Relaxed structures: BiSc2N3

In BiSc2N3, every Bi atom was replaced by Al, Ga or In. Each began in the structure of BiSc2N3, and the atoms and the lattice relaxed within its symmetry.

InSc2N3 (Immm), held on the lattice of BiSc2N3, relaxed in PBE (VASP):
{"group": "Immm", "cell": {"a": 3.306, "b": 4.805, "c": 10.133}, "sites": [["In", "2c", 0, 0, 0.5], ["N", "2b", 0, 0.5, 0.5], ["N", "4j", 0, 0.5, 0.1767], ["Sc", "4i", 0, 0, 0.1676]]}
